Relaxed structures: Cd3SSe2

Films of Cd3SSe2 with (100) faces were cut to different thicknesses. Each has the bulk's composition, and bare surfaces. Indices refer to the conventional cell of the ordered crystal (I-4m2). On the cubic axes of the simpler crystal in which S and Se aren't told apart, (100) is of the type {110}. The in-plane lattice was held at the bulk's, and all atoms relaxed.

The (100) surface of Cd3SSe2 (I-4m2), 4.3 Å film, relaxed in r2SCAN (VASP):
12
Lattice="4.2832 0 0 0 18.1303 0 0 0 15.1618" pbc="T T F"
Se 0 10.537 6.012
Se 0 17.083 5.976
Cd 2.142 11.762 6.821
S 0 4.795 7.056
Cd 2.142 17.98 7.145
Cd 0 14.897 7.35
Cd 2.142 5.832 7.812
Cd 0 8.915 8.017
S 2.142 13.86 8.106
Cd 0 2.696 8.341
Se 2.142 1.472 9.15
Se 2.142 8.018 9.186

The (100) surface of Cd3SSe2 (I-4m2), 4.3 Å film, relaxed in PBE (Quantum ESPRESSO):
12
Lattice="4.3197 0 0 0 18.2967 0 0 0 15.1618" pbc="T T F"
Se 0 10.637 6.009
Se 0 17.227 5.97
Cd 2.16 11.882 6.805
S 0 4.833 7.05
Cd 2.16 18.152 7.132
Cd 0 15.03 7.361
Cd 2.16 5.882 7.801
Cd 0 9.004 8.03
S 2.16 13.981 8.112
Cd 0 2.734 8.357
Se 2.16 1.488 9.153
Se 2.16 8.079 9.192

The (100) surface of Cd3SSe2 (I-4m2), 6.5 Å film, relaxed in r2SCAN (VASP):
18
Lattice="4.2832 0 0 0 18.1303 0 0 0 17.3236" pbc="T T F"
Se 0 10.659 6.333
Se 0 16.541 6.317
S 0 4.586 6.461
Cd 2.142 5.758 6.922
Cd 2.142 11.958 6.947
Cd 2.142 17.851 6.912
Se 2.142 1.678 8.662
Cd 0 3.291 8.662
Se 2.142 7.735 8.662
Cd 0 9.355 8.662
S 2.142 13.802 8.662
Cd 0 15.27 8.662
Cd 2.142 5.758 10.401
Cd 2.142 11.958 10.376
Cd 2.142 17.851 10.411
S 0 4.586 10.862
Se 0 10.659 10.991
Se 0 16.541 11.006

The (100) surface of Cd3SSe2 (I-4m2), 6.5 Å film, relaxed in PBE (Quantum ESPRESSO):
18
Lattice="4.3197 0 0 0 18.2967 0 0 0 17.3236" pbc="T T F"
Se 0 10.759 6.317
Se 0 16.696 6.302
S 0 4.628 6.448
Cd 2.16 5.809 6.905
Cd 2.16 12.071 6.933
Cd 2.16 18.02 6.893
Se 2.16 1.692 8.662
Cd 0 3.318 8.662
Se 2.16 7.801 8.662
Cd 0 9.435 8.662
S 2.16 13.925 8.662
Cd 0 15.405 8.662
Cd 2.16 5.809 10.419
Cd 2.16 12.071 10.391
Cd 2.16 18.02 10.43
S 0 4.628 10.875
Se 0 10.759 11.007
Se 0 16.696 11.021

The (100) surface of Cd3SSe2 (I-4m2), 8.6 Å film, relaxed in r2SCAN (VASP):
24
Lattice="4.2832 0 0 0 18.1303 0 0 0 19.4854" pbc="T T F"
Se 0 10.779 6.283
Se 0 16.533 6.346
S 0 4.551 6.376
Cd 2.142 5.665 6.977
Cd 2.142 11.949 7.149
Cd 2.142 17.772 7.109
Cd 0 9.218 8.387
Cd 0 3.174 8.479
Cd 0 15.168 8.588
Se 2.142 7.658 8.663
Se 2.142 1.625 8.794
S 2.142 13.756 8.872
S 0 4.69 10.613
Se 0 10.69 10.692
Se 0 16.723 10.822
Cd 2.142 6.103 10.897
Cd 2.142 12.24 11.006
Cd 2.142 0.153 11.099
Cd 0 2.884 12.336
Cd 0 8.707 12.377
Cd 0 14.73 12.509
Se 2.142 7.467 13.139
S 2.142 13.616 13.109
Se 2.142 1.713 13.202

The (100) surface of Cd3SSe2 (I-4m2), 8.6 Å film, relaxed in PBE (Quantum ESPRESSO):
24
Lattice="4.3197 0 0 0 18.2967 0 0 0 19.4854" pbc="T T F"
Se 0 10.859 6.266
Se 0 16.69 6.317
S 0 4.598 6.363
Cd 2.16 5.728 6.944
Cd 2.16 12.055 7.115
Cd 2.16 17.953 7.061
Cd 0 9.295 8.395
Cd 0 3.21 8.48
Cd 0 15.302 8.571
Se 2.16 7.721 8.66
Se 2.16 1.643 8.772
S 2.16 13.875 8.844
S 0 4.727 10.641
Se 0 10.791 10.713
Se 0 16.869 10.825
Cd 2.16 6.154 10.914
Cd 2.16 12.359 11.006
Cd 2.16 0.147 11.09
Cd 0 2.906 12.37
Cd 0 8.805 12.424
Cd 0 14.876 12.541
S 2.16 13.747 13.123
Se 2.16 1.71 13.219
Se 2.16 7.542 13.168
